Hexagonal SrRhAs from first principles

SrRhAs was derived from SrPtAs (P63/mmc) by replacing Pt by Rh.

Method
We optimised the atoms and lattice with plane-wave r2SCAN in our DFT code, keeping the symmetry. For comparison we relaxed it with the hybrid HSE06 (our DFT code).

Computing times, on virtual CPUs of a shared AMD EPYC server
Method | k-points | One run
r2SCAN (our DFT code) | 10×10×4 | 49 s on 1 CPU
rSCAN (GPAW) | 10×10×4 | not given
HSE06 (our DFT code) | 8×8×3 | 30 s on 4 CPUs
HSE12s (our DFT code) | 8×8×3 | 33 s on 4 CPUs
One run is the wall time to compute the 6-atom cell from scratch, at fixed geometry with those k-points, plus any analysis of its bands, orbitals and charges, which differs between methods.

The plasma energy is the unscreened one, from the bands' slopes on the Fermi surface, which was sampled on a fine grid of its own, and not on the k-mesh. It is not the plasmon's energy, which is shifted by transitions between bands. Among metals that have been measured, Drude fits to optical data mostly come within 10% of such values for simple and noble metals. They are up to about 40% lower for transition metals and their compounds, and lower still for strongly correlated ones. The mean over directions is a root mean square, and can be far from the value in any one direction: here the values in the basal plane and along c differ by a factor of up to 3.6. The product ρλ of resistivity and mean free path follows from the Fermi surface alone, which was sampled on a fine grid of its own, and not on the k-mesh. It assumes one mean free path λ for all electrons, and gives neither ρ nor λ by itself. The smaller it is, the less resistivity a thin film's or wire's surfaces add. As a guide to real films it is rough: among metals that have been measured, fits to resistivity against thickness match it for some, and are larger for most, at times tenfold. The mean over directions is a harmonic one, and can be far from the value in any one direction: here the values in the basal plane and along c differ by a factor of up to 8.7. HSE06 tends to make a metal's bands too wide and its moments too large, so a GGA is often nearer to measurement.

Structure
data_SrRhAs
_symmetry_space_group_name_H-M 'P63/mmc'
_symmetry_Int_Tables_number 194
_cell_length_a 4.182
_cell_length_b 4.182
_cell_length_c 9.156
_cell_angle_alpha 90
_cell_angle_beta 90
_cell_angle_gamma 120
loop_
_atom_site_label
_atom_site_fract_x
_atom_site_fract_y
_atom_site_fract_z
As1 0.6667 0.3333 0.25
Sr1 0 0 0
Rh1 0.3333 0.6667 0.25

Properties
Property | Method and value
Formation energy (eV/atom) | r2SCAN gives −0.928, HSE06 gives −0.916
Volume per atom (Å³) | r2SCAN gives 23.11, HSE06 gives 23.11
Drude plasma energy (mean over directions), in eV | r2SCAN gives 5.20
Resistivity times mean free path, ρλ (mean over directions), in 10⁻¹⁶ Ω m² | r2SCAN gives 9.6

It has no band gap in r2SCAN. It has none in HSE06 or HSE12s either. GAM in the program VASP disagrees on the formation energy, giving −0.471 eV/atom.

Stability
At 0 K, PBEsol in our DFT code finds an imaginary vibration in a supercell of 192 atoms, which may only come from too few k-points, though PBEsol in the program VASP finds no imaginary vibration at the zone centre.